AgAlTe2 (P-4m2)

This crystal was derived from AgAlSe2 (P-4m2) by replacing Se by Te.

r2SCAN: meta-GGA DFT (VASP), gave the structure
HSE06: hybrid DFT (VASP), relaxed for itself

Computing times, on virtual CPUs of a shared Intel Xeon server
Method | k-points | One run
r2SCAN (VASP) | 7×7×5 | not given
rSCAN (GPAW) | 7×7×5 | 87 s on 2 CPUs
HSE06 (VASP) | 4×4×3 | not given
ωB97X (VASP) | 4×4×3 | not given
One run is the wall time to compute the 4-atom cell from scratch, at fixed geometry with those k-points, plus any analysis of its bands, orbitals and charges, which differs between methods. Semilocal runs correct the energies, forces and stresses of HSE06 (VASP) and ωB97X (VASP) for a coarse k-mesh, and a single run's time leaves them out.

Spin-orbit coupling is left out of the gap, though the crystal holds Te. A mobility here is the drift mobility that phonons alone allow, with no impurities, defects or alloy disorder; a Hall mobility can be 0.6 to 2 times that. It is from the Boltzmann equation at the r2SCAN geometry, with bands fitted to a separate HSE06 run and spin–orbit coupling added. The phonons and couplings are PBEsol's, as the program for them takes no meta-GGA. The phonons are adjusted to match the speeds of sound and zone-centre vibrations of r2SCAN (VASP), and PBEsol's permittivity is lowered by a rule tuned to measured ones. In tests with r2SCAN the mobility was 0.7 to 1.2 times the highest measured one for the purest crystals (Si, Ge, GaAs and InP). Across 33 crystals this ratio was typically 1.3, as it was with PBEsol, and between 0.8 and 5 in four cases out of five. A change of under about 10% can be numerical. The HSE06 k-mesh is coarse, which can put its gap about 0.05 eV off.

Band gap (eV): r2SCAN gives 1.06, HSE06 gives 1.45
Formation energy (eV/atom): r2SCAN gives −0.409, HSE06 gives −0.469
Volume per atom (Å³): r2SCAN gives 30.66, HSE06 gives 30.77
Electron mobility at 300 K (mean over directions), in cm²/(V s): r2SCAN gives 1067

In r2SCAN the gap is direct; the valence edge is mainly Te p and Ag d; the conduction edge is mainly Te s and Al s. ωB97X typically makes a semiconductor's gap 4.2 eV too wide. The hybrid ωB97X in the program VASP disagrees on the band gap, giving 5.64 eV. WC+SOC in the program GPAW disagrees on the band gap, giving 0.30 eV.

A sample of this composition has been made, with a cell that fits I-42d (quoted by Yuan et al., 2023).

At 0 K, r2SCAN finds no imaginary vibration at the zone centre.

Tetragonal, P-4m2 (No. 115), with a = 4.323 Å, c = 6.564 Å
Al 1c (1/2, 1/2, 1/2)
Te 2g (0, 1/2, 0.265)
Ag 1a (0, 0, 0)